Relaxed structures: V2H

Biaxial strain was applied to V2H in the (100) plane. Positive strain is tensile. The atoms and the rest of the lattice relaxed, so that the only stress is the imposed one.

V2H (C222), relaxed in PBE (VASP):
{"group": "C222", "cell": {"a": 3.08, "b": 4.377, "c": 4.384}, "sites": [["H", "2a", 0, 0, 0], ["V", "4k", 0.25, 0.25, 0.2707]]}

V2H (C222), -0.8% biaxial strain in the (100) plane, relaxed in r2SCAN (VASP):
{"group": "C222", "cell": {"a": 3.1, "b": 4.317, "c": 4.322}, "sites": [["H", "2a", 0, 0, 0], ["V", "4k", 0.25, 0.25, 0.2703]]}

V2H (C222), -0.8% biaxial strain in the (100) plane, relaxed in PBE (VASP):
{"group": "C222", "cell": {"a": 3.104, "b": 4.342, "c": 4.349}, "sites": [["H", "2a", 0, 0, 0], ["V", "4k", 0.25, 0.25, 0.2707]]}

V2H (C222), -1.6% biaxial strain in the (100) plane, relaxed in r2SCAN (VASP):
{"group": "C222", "cell": {"a": 3.123, "b": 4.283, "c": 4.287}, "sites": [["H", "2a", 0, 0, 0], ["V", "4k", 0.25, 0.25, 0.2703]]}

V2H (C222), -1.6% biaxial strain in the (100) plane, relaxed in PBE (VASP):
{"group": "C222", "cell": {"a": 3.128, "b": 4.307, "c": 4.313}, "sites": [["H", "2a", 0, 0, 0], ["V", "4k", 0.25, 0.25, 0.2707]]}

V2H (C222), -2.4% biaxial strain in the (100) plane, relaxed in r2SCAN (VASP):
{"group": "C222", "cell": {"a": 3.148, "b": 4.248, "c": 4.252}, "sites": [["H", "2a", 0, 0, 0], ["V", "4k", 0.25, 0.25, 0.2702]]}

V2H (C222), -2.4% biaxial strain in the (100) plane, relaxed in PBE (VASP):
{"group": "C222", "cell": {"a": 3.153, "b": 4.272, "c": 4.278}, "sites": [["H", "2a", 0, 0, 0], ["V", "4k", 0.25, 0.25, 0.2707]]}

V2H (C222), -2.4% biaxial strain in the (100) plane, other dimensions held, relaxed in r2SCAN (VASP):
{"group": "C222", "cell": {"a": 3.075, "b": 4.248, "c": 4.252}, "sites": [["H", "2a", 0, 0, 0], ["V", "4k", 0.25, 0.25, 0.2698]]}

V2H (C222), -2.4% biaxial strain in the (100) plane, other dimensions held, relaxed in PBE (VASP):
{"group": "C222", "cell": {"a": 3.08, "b": 4.272, "c": 4.278}, "sites": [["H", "2a", 0, 0, 0], ["V", "4k", 0.25, 0.25, 0.2704]]}
